Computed properties of YScO2S (P4mm)

This crystal was modelled from YAlO2S (P4mm) by replacing Al by Sc.

r2SCAN: meta-GGA DFT (VASP), gave the structure
HSE06: hybrid DFT (VASP), at the r2SCAN geometry
PBEsol: plane-wave DFT (Quantum ESPRESSO), relaxed for itself
SevenNet-l3i5+D3(BJ): machine-learned potential, relaxed for itself

Computing times, on virtual CPUs of a shared Intel Xeon server
Method | k-points | One run
r2SCAN (VASP) | 8×8×5 | not given
PBEsol (Quantum ESPRESSO) | 8×8×5 | 2.9 min on 1 CPU
rSCAN (GPAW) | 8×8×5 | not given
LMBJ (VASP) | 8×8×5 | not given
HSE06 (VASP) | 4×4×3 | not given
DSH (VASP) | 4×4×3 | not given
HSE06+BSE (VASP) | 9×9×6 | not given
SevenNet-l3i5+D3(BJ) | n/a | under 1 s on 1 CPU
One run is the wall time to compute the 5-atom cell from scratch, at fixed geometry with those k-points, plus any analysis of its bands, orbitals and charges, which differs between methods. One run of DSH (VASP) leaves out the run for its permittivity. The time of a method with +BSE in its name includes its semilocal bands and screening, but not the run whose gap it borrows.

The formation energy's elemental references include the S8 molecule.

Tetragonal, P4mm (No. 99), with a = 3.827 Å, c = 5.837 Å
O 2c (0, 1/2, 0.232)
Sc 1b (1/2, 1/2, 0.358)
S 1b (1/2, 1/2, 0.786)
Y 1a (0, 0, 0.017)

Y has 4 O at 2.29 Å; Sc has 4 O at 2.05 and 1 S at 2.50 Å.

Property | Method and value
Band gap (eV) | r2SCAN gives 3.61, HSE06 gives 4.41, PBEsol gives 3.09
Formation energy (eV/atom) | r2SCAN gives −3.423, PBEsol gives −3.176, SevenNet-l3i5+D3(BJ) gives −3.180
Volume per atom (Å³) | r2SCAN gives 17.10, PBEsol gives 16.61, SevenNet-l3i5+D3(BJ) gives 16.86
Bulk modulus (GPa) | PBEsol gives 107, SevenNet-l3i5+D3(BJ) gives 103
Harmonic-mean electron mass (m_e) | r2SCAN gives 0.855, PBEsol gives 0.798
Harmonic-mean hole mass (m_e) | PBEsol gives 0.88
Shear modulus (GPa) | PBEsol gives 36, SevenNet-l3i5+D3(BJ) gives 33
Highest TO phonon at Γ (cm⁻¹) | PBEsol gives 572, SevenNet-l3i5+D3(BJ) gives 565

In r2SCAN the gap is indirect; the valence edge is mainly S p and O p; the conduction edge is mainly Sc d. Excitons were added by the Bethe-Salpeter equation (HSE06+BSE, in VASP), on r2SCAN bands moved rigidly to the gap of HSE06. In tests, such excitons' binding energies lay 10 to 90% above those of published calculations. The ions are held still. In a polar crystal their screening weakens the real binding, at times severalfold if it is well under 1 eV. The equation's k-mesh and limited bands can put its refractive index 5% off, or 10% near the absorption edge. HSE06's gap is often 1 to 3 eV too narrow in a wide-gap crystal, and about 1 eV in a thin film, which puts the excitons too low by as much, and an index up to 15% too high. In HSE06+BSE, the lowest direct exciton's binding energy is 0.44 eV and the mean refractive index at 589 nm is 2.25. The binding energy counts from the smallest direct gap, and that exciton is dark or weak.

At 0 K, r2SCAN finds no imaginary vibration at the zone centre.